Relaxed structures: Pb2BiNbO6

In Pb2BiNbO6, every Pb atom was replaced by Ca, Sr, Sn or Ba. Each began in the structure of Pb2BiNbO6, and the atoms and the lattice relaxed within its symmetry.

Ca2BiNbO6 (Pmm2), unstable to distortion according to a learned potential, relaxed in rVV10:
{"group": "Pmm2", "cell": {"a": 3.932, "b": 7.841, "c": 5.459}, "sites": [["Bi", "1c", 0.5, 0, 0.3562], ["Ca", "2g", 0, 0.2245, 0.7948], ["Nb", "1d", 0.5, 0.5, 0.4272], ["O", "1a", 0, 0, 0.5449], ["O", "1b", 0, 0.5, 0.5284], ["O", "1c", 0.5, 0, 0.9503], ["O", "1d", 0.5, 0.5, 0.0915], ["O", "2h", 0.5, 0.2728, 0.5657]]}

Sr2BiNbO6 (Pmm2), unstable to distortion according to a learned potential, relaxed in rVV10:
{"group": "Pmm2", "cell": {"a": 4.024, "b": 7.823, "c": 5.444}, "sites": [["Bi", "1c", 0.5, 0, 0.3901], ["Nb", "1d", 0.5, 0.5, 0.3926], ["O", "1a", 0, 0, 0.5667], ["O", "1b", 0, 0.5, 0.4337], ["O", "1c", 0.5, 0, 0.9799], ["O", "1d", 0.5, 0.5, 0.0476], ["O", "2h", 0.5, 0.2854, 0.562], ["Sr", "2g", 0, 0.2405, 0.8425]]}

Sn2BiNbO6 (Pmm2), held on the lattice of Pb2BiNbO6, relaxed in rVV10:
{"group": "Pmm2", "cell": {"a": 3.983, "b": 8.018, "c": 5.438}, "sites": [["Bi", "1c", 0.5, 0, 0.3553], ["Nb", "1d", 0.5, 0.5, 0.4197], ["O", "1a", 0, 0, 0.5645], ["O", "1b", 0, 0.5, 0.5097], ["O", "1c", 0.5, 0, 0.9461], ["O", "1d", 0.5, 0.5, 0.0925], ["O", "2h", 0.5, 0.2678, 0.5517], ["Sn", "2g", 0, 0.2225, 0.8143]]}
